Relaxed structures: Cd4S2SeTe

The S and Te atoms of Cd4S2SeTe were arranged in different patterns on the sites that they share. All patterns used one cell of 16 atoms with 6 of these sites, and the atoms and the lattice relaxed.

Cd4S2SeTe (P3m1), P3m1 order with 40% unlike pairs, relaxed in PBEsol (GPAW):
{"group": "P3m1", "cell": {"a": 4.266, "c": 14.015}, "sites": [["Cd", "1a", 0, 0, 0.2489], ["Cd", "1b", "1/3", "2/3", 0.7334], ["Cd", "1c", "2/3", "1/3", 0.0184], ["Cd", "1c", "2/3", "1/3", 0.501], ["S", "1c", "2/3", "1/3", 0.197], ["S", "1c", "2/3", "1/3", 0.6811], ["Se", "1a", 0, 0, 0.4369], ["Te", "1b", "1/3", "2/3", 0.9334]]}

Cd4S2SeTe (P3m1), P3m1 order with 30% unlike pairs, relaxed in PBEsol (GPAW):
{"group": "P3m1", "cell": {"a": 4.268, "c": 28.001}, "sites": [["Cd", "1a", 0, 0, 0.1303], ["Cd", "1a", 0, 0, 0.63], ["Cd", "1b", "1/3", "2/3", 0.0143], ["Cd", "1b", "1/3", "2/3", 0.2462], ["Cd", "1b", "1/3", "2/3", 0.4876], ["Cd", "1b", "1/3", "2/3", 0.7463], ["Cd", "1c", "2/3", "1/3", 0.3724], ["Cd", "1c", "2/3", "1/3", 0.8716], ["S", "1a", 0, 0, 0.0399], ["S", "1b", "1/3", "2/3", 0.156], ["S", "1b", "1/3", "2/3", 0.3982], ["S", "1b", "1/3", "2/3", 0.6563], ["Se", "1c", "2/3", "1/3", 0.2782], ["Se", "1c", "2/3", "1/3", 0.7785], ["Te", "1a", 0, 0, 0.53], ["Te", "1b", "1/3", "2/3", 0.9141]]}

Cd4S2SeTe (P3m1), P3m1 order with 20% unlike pairs, relaxed in PBEsol (GPAW):
{"group": "P3m1", "cell": {"a": 4.267, "c": 14.001}, "sites": [["Cd", "1a", 0, 0, 0.5114], ["Cd", "1a", 0, 0, 0.9964], ["Cd", "1b", "1/3", "2/3", 0.7641], ["Cd", "1c", "2/3", "1/3", 0.2268], ["S", "1a", 0, 0, 0.8158], ["S", "1c", "2/3", "1/3", 0.0479], ["Se", "1b", "1/3", "2/3", 0.5755], ["Te", "1a", 0, 0, 0.3121]]}

Cd4S2SeTe (P3m1), P3m1 order with 10% unlike pairs, relaxed in PBEsol (GPAW):
{"group": "P3m1", "cell": {"a": 4.269, "c": 27.977}, "sites": [["Cd", "1a", 0, 0, 0.1237], ["Cd", "1a", 0, 0, 0.6229], ["Cd", "1b", "1/3", "2/3", 0.0079], ["Cd", "1b", "1/3", "2/3", 0.2397], ["Cd", "1b", "1/3", "2/3", 0.4815], ["Cd", "1b", "1/3", "2/3", 0.7654], ["Cd", "1c", "2/3", "1/3", 0.366], ["Cd", "1c", "2/3", "1/3", 0.8918], ["S", "1a", 0, 0, 0.0333], ["S", "1b", "1/3", "2/3", 0.1496], ["S", "1b", "1/3", "2/3", 0.3921], ["S", "1b", "1/3", "2/3", 0.9174], ["Se", "1c", "2/3", "1/3", 0.2719], ["Se", "1c", "2/3", "1/3", 0.7973], ["Te", "1a", 0, 0, 0.524], ["Te", "1b", "1/3", "2/3", 0.6654]]}
